Relaxed structures: ZrIr2Cu

One point defect at a time was put into ZrIr2Cu: Cu vacancy; Zr vacancy; C interstitial. The perfect cell has 32 atoms. Its lattice was held, and the atoms relaxed.

ZrIr2Cu (P4/mmm), relaxed in r2SCAN+SOC:
{"group": "P4/mmm", "cell": {"a": 3.985, "c": 3.787}, "sites": [["Cu", "1c", 0.5, 0.5, 0], ["Ir", "2e", 0, 0.5, 0.5], ["Zr", "1a", 0, 0, 0]]}

A neutral Cu vacancy in ZrIr2Cu (P4/mmm), 32-atom cell, relaxed in r2SCAN:
{"group": "I4/mmm", "cell": {"a": 7.985, "c": 15.09}, "sites": [["Cu", "2a", 0, 0, 0], ["Cu", "4c", 0, 0.5, 0], ["Cu", "4d", 0, 0.5, 0.25], ["Cu", "4e", 0, 0, 0.2484], ["Ir", "16n", 0, 0.2489, 0.3725], ["Ir", "16n", 0, 0.2499, 0.1229], ["Zr", "8f", 0.25, 0.25, 0.25], ["Zr", "8h", 0.24, 0.24, 0.5]]}

A neutral Cu vacancy in ZrIr2Cu (P4/mmm), 32-atom cell, relaxed in PBEsol:
{"group": "I4/mmm", "cell": {"a": 7.917, "c": 15.085}, "sites": [["Cu", "2a", 0, 0, 0], ["Cu", "4c", 0, 0.5, 0], ["Cu", "4d", 0, 0.5, 0.25], ["Cu", "4e", 0, 0, 0.2484], ["Ir", "16n", 0, 0.2489, 0.3727], ["Ir", "16n", 0, 0.2499, 0.123], ["Zr", "8f", 0.25, 0.25, 0.25], ["Zr", "8h", 0.2404, 0.2404, 0.5]]}

A neutral Cu vacancy in ZrIr2Cu (P4/mmm), 32-atom cell, relaxed in r2SCAN+SOC:
{"group": "I4/mmm", "cell": {"a": 7.971, "c": 15.149}, "sites": [["Cu", "2a", 0, 0, 0], ["Cu", "4c", 0, 0.5, 0], ["Cu", "4d", 0, 0.5, 0.25], ["Cu", "4e", 0, 0, 0.2485], ["Ir", "16n", 0, 0.2491, 0.3725], ["Ir", "16n", 0, 0.2499, 0.1229], ["Zr", "8f", 0.25, 0.25, 0.25], ["Zr", "8h", 0.24, 0.24, 0.5]]}

A neutral Zr vacancy in ZrIr2Cu (P4/mmm), 32-atom cell, relaxed in r2SCAN:
{"group": "I4/mmm", "cell": {"a": 7.985, "c": 15.09}, "sites": [["Cu", "8f", 0.25, 0.25, 0.25], ["Cu", "8h", 0.2425, 0.2425, 0], ["Ir", "16n", 0, 0.2385, 0.1216], ["Ir", "16n", 0, 0.251, 0.3763], ["Zr", "2b", 0, 0, 0.5], ["Zr", "4c", 0, 0.5, 0], ["Zr", "4d", 0, 0.5, 0.25], ["Zr", "4e", 0, 0, 0.2532]]}

A neutral Zr vacancy in ZrIr2Cu (P4/mmm), 32-atom cell, relaxed in PBEsol:
{"group": "I4/mmm", "cell": {"a": 7.917, "c": 15.085}, "sites": [["Cu", "8f", 0.25, 0.25, 0.25], ["Cu", "8h", 0.2433, 0.2433, 0], ["Ir", "16n", 0, 0.2396, 0.1216], ["Ir", "16n", 0, 0.2511, 0.3761], ["Zr", "2b", 0, 0, 0.5], ["Zr", "4c", 0, 0.5, 0], ["Zr", "4d", 0, 0.5, 0.25], ["Zr", "4e", 0, 0, 0.2525]]}

A neutral Zr vacancy in ZrIr2Cu (P4/mmm), 32-atom cell, relaxed in r2SCAN+SOC:
{"group": "I4/mmm", "cell": {"a": 7.971, "c": 15.149}, "sites": [["Cu", "8f", 0.25, 0.25, 0.25], ["Cu", "8h", 0.2424, 0.2424, 0], ["Ir", "16n", 0, 0.239, 0.1216], ["Ir", "16n", 0, 0.2511, 0.3764], ["Zr", "2b", 0, 0, 0.5], ["Zr", "4c", 0, 0.5, 0], ["Zr", "4d", 0, 0.5, 0.25], ["Zr", "4e", 0, 0, 0.2532]]}

A neutral C interstitial in ZrIr2Cu (P4/mmm), 32-atom cell, relaxed in r2SCAN:
{"group": "I4/mmm", "cell": {"a": 7.985, "c": 15.09}, "sites": [["C", "2b", 0, 0, 0.5], ["Cu", "4e", 0, 0, 0.1251], ["Cu", "4e", 0, 0, 0.3654], ["Cu", "8g", 0, 0.5, 0.1255], ["Ir", "8i", 0, 0.2507, 0], ["Ir", "8j", 0, 0.2536, 0.5], ["Ir", "16n", 0, 0.2513, 0.2508], ["Zr", "16m", 0.2451, 0.2451, 0.1268]]}

A neutral C interstitial in ZrIr2Cu (P4/mmm), 32-atom cell, relaxed in PBEsol:
{"group": "I4/mmm", "cell": {"a": 7.917, "c": 15.085}, "sites": [["C", "2b", 0, 0, 0.5], ["Cu", "4e", 0, 0, 0.1251], ["Cu", "4e", 0, 0, 0.3663], ["Cu", "8g", 0, 0.5, 0.1257], ["Ir", "8i", 0, 0.2503, 0], ["Ir", "8j", 0, 0.255, 0.5], ["Ir", "16n", 0, 0.2511, 0.2507], ["Zr", "16m", 0.2454, 0.2454, 0.1268]]}

A neutral C interstitial in ZrIr2Cu (P4/mmm), 32-atom cell, relaxed in r2SCAN+SOC:
{"group": "I4/mmm", "cell": {"a": 7.971, "c": 15.149}, "sites": [["C", "2b", 0, 0, 0.5], ["Cu", "4e", 0, 0, 0.125], ["Cu", "4e", 0, 0, 0.3653], ["Cu", "8g", 0, 0.5, 0.1256], ["Ir", "8i", 0, 0.2507, 0], ["Ir", "8j", 0, 0.2538, 0.5], ["Ir", "16n", 0, 0.2512, 0.2507], ["Zr", "16m", 0.2453, 0.2453, 0.1268]]}
